Relaxed structures: Sb2S3

In Sb2S3, one Sb atom in 16 (3-fold site) was replaced by Si or Ge. All runs used one cell of 40 atoms, in which the atoms and the lattice relaxed.

Si substituting for Sb (3-fold site) in Sb2S3 (Pnma), 1 in 16, spin-polarized, relaxed in r2SCAN+D3(BJ):
40
Lattice="7.6423 0 0 0 11.4643 0.0072 -3.8212 0.007 11.201" pbc="T T T"
Sb 3.821 1.12 0.098
S 0 7.154 0.324
S 3.821 7.153 0.338
S 0 3.444 0.938
S 3.821 3.441 0.938
Sb 1.912 8.239 1.603
Sb 5.73 8.239 1.603
S 1.924 0.523 1.72
S 5.718 0.523 1.72
S 1.908 6.223 3.121
S 5.734 6.223 3.121
Sb 1.888 2.48 3.322
Sb 5.755 2.48 3.322
S 3.821 9.127 3.88
S 0 9.155 3.881
S 0 1.317 4.488
S 3.821 1.447 4.576
Sb 0 6.881 4.84
Sb 3.821 6.888 4.9
Sb -1.902 10.281 5.644
Sb 1.902 10.281 5.644
S -1.767 4.189 5.972
S 1.767 4.189 5.972
S -1.92 8.025 6.635
S 1.92 8.025 6.635
Si 0 3.786 7.133
Sb 3.821 3.136 7.377
S 0 10.952 7.378
S 3.821 10.955 7.396
S 0 5.303 8.681
S 3.821 5.259 8.668
Sb 0 8.94 8.895
Sb 3.821 8.933 8.907
S -1.938 2.344 9.368
S 1.938 2.344 9.368
S -1.907 10.018 10.174
S 1.907 10.018 10.174
Sb -1.923 4.572 10.451
Sb 1.923 4.572 10.451
Sb 3.821 1.241 11.028

Si substituting for Sb (3-fold site) in Sb2S3 (Pnma), 1 in 16, spin-polarized, relaxed in rVV10:
40
Lattice="7.8129 0 0 0 11.5149 0.0104 -3.9065 0.0102 11.2815" pbc="T T T"
Sb 3.906 1.089 0.107
S 0 7.18 0.305
S 3.906 7.179 0.316
S 0 3.464 0.982
S 3.906 3.455 0.982
Sb 1.957 8.299 1.608
Sb 5.856 8.299 1.608
S 1.97 0.473 1.753
S 5.843 0.473 1.753
S 1.953 6.198 3.13
S 5.86 6.198 3.13
Sb 1.925 2.516 3.345
Sb 5.888 2.516 3.345
S 0 9.209 3.865
S 3.906 9.178 3.87
S 0 1.335 4.543
S 3.906 1.48 4.64
Sb 0 6.89 4.86
Sb 3.906 6.89 4.911
Sb -1.943 10.362 5.698
Sb 1.943 10.362 5.698
S -1.784 4.225 6.005
S 1.784 4.225 6.005
S -1.961 8.057 6.713
S 1.961 8.057 6.713
Si 0 3.799 7.192
Sb 3.906 3.134 7.423
S 0 11.058 7.445
S 3.906 11.056 7.459
S 3.906 5.326 8.727
S 0 5.371 8.736
Sb 3.906 8.95 8.977
Sb 0 8.961 8.956
S -1.979 2.336 9.411
S 1.979 2.336 9.411
S -1.951 10.068 10.267
S 1.951 10.068 10.267
Sb -1.967 4.61 10.524
Sb 1.967 4.61 10.524
Sb 3.906 1.211 11.13

Ge substituting for Sb (3-fold site) in Sb2S3 (Pnma), 1 in 16, spin-polarized, relaxed in r2SCAN+D3(BJ):
40
Lattice="7.6416 0 0 0 11.4695 0.0236 -3.8208 0.0228 11.1981" pbc="T T T"
Sb 3.821 1.154 0.042
S 0 7.163 0.343
S 3.821 7.165 0.35
S 0 3.436 0.96
S 3.821 3.441 0.963
Sb 1.911 8.256 1.61
Sb 5.73 8.256 1.61
S 1.917 0.521 1.719
S 5.724 0.521 1.719
S 1.91 6.241 3.132
S 5.732 6.241 3.132
Sb 1.894 2.488 3.309
Sb 5.747 2.488 3.309
S 3.821 9.147 3.893
S 0 9.164 3.893
S 0 1.365 4.519
S 3.821 1.427 4.559
Sb 0 6.899 4.861
Sb 3.821 6.901 4.898
Sb -1.905 10.296 5.654
Sb 1.905 10.296 5.654
S -1.847 4.219 5.937
S 1.847 4.219 5.937
S -1.915 8.038 6.644
S 1.915 8.038 6.644
Ge 0 3.639 7.185
Sb 3.821 3.177 7.297
S 0 10.968 7.392
S 3.821 10.962 7.403
S 0 5.336 8.72
S 3.821 5.261 8.676
Sb 3.821 8.946 8.917
Sb 0 8.957 8.908
S -1.91 2.361 9.395
S 1.91 2.361 9.395
S -1.91 10.038 10.182
S 1.91 10.038 10.182
Sb -1.918 4.592 10.457
Sb 1.918 4.592 10.457
Sb 3.821 1.233 11.096

Ge substituting for Sb (3-fold site) in Sb2S3 (Pnma), 1 in 16, spin-polarized, relaxed in rVV10:
40
Lattice="7.8121 0 0 0 11.5302 0.0311 -3.906 0.0302 11.2468" pbc="T T T"
Sb 3.906 1.143 0.035
S 0 7.191 0.327
S 3.906 7.195 0.332
S 0 3.459 1.012
S 3.906 3.463 1.012
Sb 1.954 8.326 1.612
Sb 5.858 8.326 1.612
S 1.957 0.472 1.757
S 5.855 0.472 1.757
S 1.953 6.222 3.137
S 5.859 6.222 3.137
Sb 1.933 2.543 3.328
Sb 5.879 2.543 3.328
S 0 9.224 3.873
S 3.906 9.21 3.876
S 0 1.41 4.589
S 3.906 1.446 4.605
Sb 0 6.915 4.883
Sb 3.906 6.908 4.9
Sb -1.947 10.389 5.698
Sb 1.947 10.389 5.698
S -1.892 4.269 5.939
S 1.892 4.269 5.939
S -1.954 8.082 6.716
S 1.954 8.082 6.716
Ge 0 3.55 7.25
Sb 3.906 3.196 7.263
S 0 11.086 7.448
S 3.906 11.076 7.454
S 3.906 5.337 8.697
S 0 5.408 8.736
Sb 0 8.984 8.953
Sb 3.906 8.973 8.969
S -1.937 2.361 9.402
S 1.937 2.361 9.402
S -1.954 10.101 10.256
S 1.954 10.101 10.256
Sb -1.953 4.645 10.475
Sb 1.953 4.645 10.475
Sb 3.906 1.203 11.204
